Orthorhombic TaVCo from first principles

The starting structure is Materials Project mp-1217850.

Method
VASP relaxed the atoms and the lattice in PBE, with PBE PAW potentials (V_pv, Co, Ta_pv), a 520 eV cutoff, Gaussian smearing of 0.1 eV and 3×6×6 k-points along the computed cell's own vectors. The spins are collinear and spin–orbit coupling is left out, so no moment has an orbital part. An atom's moment is the part within a sphere round it, so the atoms' moments needn't add up to the cell's.

Computing times, on virtual CPUs of a shared server
Method | k-points | Work | Runs | Total CPU time
PBE (VASP) | 3×6×6 | 1 cell of 12 atoms, relaxed | 6 | 8.1 h
A total includes any relaxation, mostly from another method's geometry, and further runs for band edges, spin states, other properties or references, whose cells and meshes can differ.

The PBE formation energy is against the pure elements, each relaxed by the same method, and has no fitted corrections. In a test on known compounds, such values lay typically 0.05 eV per atom from measured enthalpies, and over 0.18 in one case of ten. It doesn't show whether the crystal is stable against other compounds.

Structure
The crystal is orthorhombic, Amm2 (No. 38), with a = 8.053 Å, b = 4.930 Å, c = 8.375 Å. These and the sites are of the conventional cell, and the computed one has 12 atoms.

Element | Site | Position | Spin moment in PBE (μB)
V | 2a | 0, 0, 0.8425 | 0.00
V | 4e | 1/2, 0.2478, 0.4114 | 0.00
V | 2b | 1/2, 0, 0.1682 | 0.00
Co | 4c | 0.2437, 0, 0.9987 | 0.00
Co | 4d | 0, 0.2557, 0.0967 | 0.00
Ta | 4c | 0.1848, 0, 0.3277 | 0.00
Ta | 4c | 0.3057, 0, 0.6601 | 0.00

Results
Property | Method and value
Net spin moment of the 12-atom cell | PBE gives 0.00 μB
Formation energy | PBE gives −0.224 eV/atom
Volume | PBE gives 13.85 Å³ per atom

In PBE the state given has no atom with a moment of 0.1 μB or more, and no gap or one of under 0.1 eV. Its spins started with sizes of 2.5 μB on V and 2.5 μB on Co. The crystal was first relaxed from a start with parallel spins, and two other patterns of signs were then tried at that geometry. Both ended with much the same moments as the first. An order that wasn't tried may lie lower. The relaxation kept the symmetry of the atoms and their starting spins. Any distortions of under 0.02 Å were then averaged out.